Relaxed structures: PbCl2

Biaxial strain was applied to PbCl2 in the (010) plane. Positive strain is tensile. The atoms and the rest of the lattice relaxed, so that the only stress is the imposed one.

PbCl2 (Pnma), relaxed in PBE (GPAW):
{"group": "Pnma", "cell": {"a": 7.798, "b": 4.571, "c": 9.455}, "sites": [["Cl", "4c", 0.0089, 0.75, 0.6524], ["Cl", "4c", 0.1417, 0.75, 0.0843], ["Pb", "4c", 0.2347, 0.75, 0.4212]]}

PbCl2 (Pnma), +1.2% biaxial strain in the (010) plane, relaxed in PBEsol (VASP):
{"group": "Pnma", "cell": {"a": 7.631, "b": 4.435, "c": 9.175}, "sites": [["Cl", "4c", 0.016, 0.75, 0.6566], ["Cl", "4c", 0.141, 0.75, 0.0811], ["Pb", "4c", 0.2365, 0.75, 0.4085]]}

PbCl2 (Pnma), +1.2% biaxial strain in the (010) plane, relaxed in PBE (CP2K):
{"group": "Pnma", "cell": {"a": 7.86, "b": 4.558, "c": 9.478}, "sites": [["Cl", "4c", 0.0099, 0.75, 0.6535], ["Cl", "4c", 0.1415, 0.75, 0.0847], ["Pb", "4c", 0.2349, 0.75, 0.4192]]}

PbCl2 (Pnma), +2.4% biaxial strain in the (010) plane, relaxed in PBEsol (VASP):
{"group": "Pnma", "cell": {"a": 7.721, "b": 4.389, "c": 9.284}, "sites": [["Cl", "4c", 0.015, 0.75, 0.6541], ["Cl", "4c", 0.1406, 0.75, 0.0832], ["Pb", "4c", 0.2359, 0.75, 0.4115]]}

PbCl2 (Pnma), +2.4% biaxial strain in the (010) plane, relaxed in PBE (CP2K):
{"group": "Pnma", "cell": {"a": 7.953, "b": 4.519, "c": 9.59}, "sites": [["Cl", "4c", 0.0089, 0.75, 0.6514], ["Cl", "4c", 0.1414, 0.75, 0.0859], ["Pb", "4c", 0.2341, 0.75, 0.4227]]}

PbCl2 (Pnma), +3.6% biaxial strain in the (010) plane, relaxed in PBEsol (VASP):
{"group": "Pnma", "cell": {"a": 7.812, "b": 4.348, "c": 9.393}, "sites": [["Cl", "4c", 0.0139, 0.75, 0.6517], ["Cl", "4c", 0.1405, 0.75, 0.0851], ["Pb", "4c", 0.235, 0.75, 0.415]]}

PbCl2 (Pnma), +3.6% biaxial strain in the (010) plane, relaxed in PBE (GPAW):
{"group": "Pnma", "cell": {"a": 8.077, "b": 4.463, "c": 9.796}, "sites": [["Cl", "4c", 0.0064, 0.75, 0.647], ["Cl", "4c", 0.142, 0.75, 0.0872], ["Pb", "4c", 0.2319, 0.75, 0.4319]]}

PbCl2 (Pnma), +3.6% biaxial strain in the (010) plane, other dimensions held, relaxed in PBEsol (VASP):
{"group": "Pnma", "cell": {"a": 7.812, "b": 4.485, "c": 9.393}, "sites": [["Cl", "4c", 0.0085, 0.75, 0.6507], ["Cl", "4c", 0.1414, 0.75, 0.085], ["Pb", "4c", 0.2342, 0.75, 0.4206]]}

PbCl2 (Pnma), +3.6% biaxial strain in the (010) plane, other dimensions held, relaxed in PBE (CP2K):
{"group": "Pnma", "cell": {"a": 8.046, "b": 4.601, "c": 9.703}, "sites": [["Cl", "4c", 0.0041, 0.75, 0.6488], ["Cl", "4c", 0.1421, 0.75, 0.0865], ["Pb", "4c", 0.2327, 0.75, 0.4307]]}
